Crystal record: Au2B2S2TeSe (C2)

This crystal was derived from CuBSSe (I212121) by replacing 50% of the Se by Te in an ordered pattern, then replacing Cu by Au.

Structure relaxed by HSE06 in our DFT code. Relaxed separately: r2SCAN (our DFT code) and r2SCAN+SOC (our DFT code).

Computing times, on virtual CPUs of a shared AMD EPYC server
Method | k-points | One run
HSE06 (our DFT code) | 7×7×7 | 2 min on 6 CPUs
HSE06 (VASP) | 3×3×3 | not given
r2SCAN (our DFT code) | 7×7×7 | 2.5 min on 1 CPU
SCAN+rVV10 (VASP) | 7×7×7 | not given
r2SCAN+SOC (our DFT code) | 7×7×7 | 4.1 min on 2 CPUs
DD-RSH-CAM+SOC (our DFT code) | 4×4×4 | 8.4 min on 4 CPUs
One run is the wall time to compute the 8-atom cell from scratch, at fixed geometry with those k-points, plus any analysis of its bands, orbitals and charges, which differs between methods. One run of DD-RSH-CAM+SOC (our DFT code) leaves out the run for its permittivity. Semilocal runs correct the energies, forces and stresses of HSE06 (VASP) for a coarse k-mesh, and a single run's time leaves them out.

An atom moved by 0.9 Å as the cell relaxed, so its bonds may not be those that it was built with. The cell's proportions changed by 32% as it relaxed. The formation energy's elemental references include the S8 molecule.

The crystal is monoclinic (C2). Its primitive cell in fractional coordinates:
a, b, c = 6.152, 5.836, 5.836 Å; α, β, γ = 121.85°, 117.05°, 89.62°
B 0.3562 0.6705 0.7997
B 0.1438 0.9435 0.3143
S 0.135 0.3116 0.4001
S 0.365 0.7651 0.1765
Au 0.79 0.8936 0.6009
Au 0.71 0.3108 0.1036
Te 0.75 0.6185 0.8685
Se 0.25 0.9864 0.7364

Property | HSE06 | r2SCAN | r2SCAN+SOC
Band gap (eV) | 1.04 | 0.51 | 0.51
Formation energy (eV/atom) | −0.028 | −0.038 | −0.028
Volume per atom (Å³) | 18.85 | 18.99 | 18.94
Harmonic-mean electron mass (m_e) | n/a | 0.161 | n/a
Harmonic-mean hole mass (m_e) | n/a | 0.55 | n/a

In HSE06 the gap is indirect. Local-orbital rev-vdW-DF2 in the program CP2K disagrees on the band gap, giving 0.22 eV.

At 0 K, PBEsol in our DFT code finds no imaginary vibration at the zone centre, though the machine-learned potential MACE-MPA-0 finds a vibration that is very soft or unstable.